Relaxed structures: CuSe

Hydrostatic pressure was applied to CuSe. The atoms and the lattice relaxed at each pressure.

CuSe (P63/mmc), at 3 GPa, relaxed in PBEsol (VASP):
{"group": "P6_3/mmc", "cell": {"a": 3.92, "c": 16.927}, "sites": [["Cu", "2d", "1/3", "2/3", 0.75], ["Cu", "4f", "1/3", "2/3", 0.1078], ["Se", "2c", "1/3", "2/3", 0.25], ["Se", "4e", 0, 0, 0.0706]]}

CuSe (P63/mmc), at 6 GPa, relaxed in PBEsol (VASP):
{"group": "P6_3/mmc", "cell": {"a": 3.886, "c": 16.704}, "sites": [["Cu", "2d", "1/3", "2/3", 0.75], ["Cu", "4f", "1/3", "2/3", 0.1076], ["Se", "2c", "1/3", "2/3", 0.25], ["Se", "4e", 0, 0, 0.071]]}

CuSe (P63/mmc), at 9 GPa, relaxed in PBEsol (VASP):
{"group": "P6_3/mmc", "cell": {"a": 3.857, "c": 16.507}, "sites": [["Cu", "2d", "1/3", "2/3", 0.75], ["Cu", "4f", "1/3", "2/3", 0.1072], ["Se", "2c", "1/3", "2/3", 0.25], ["Se", "4e", 0, 0, 0.0714]]}
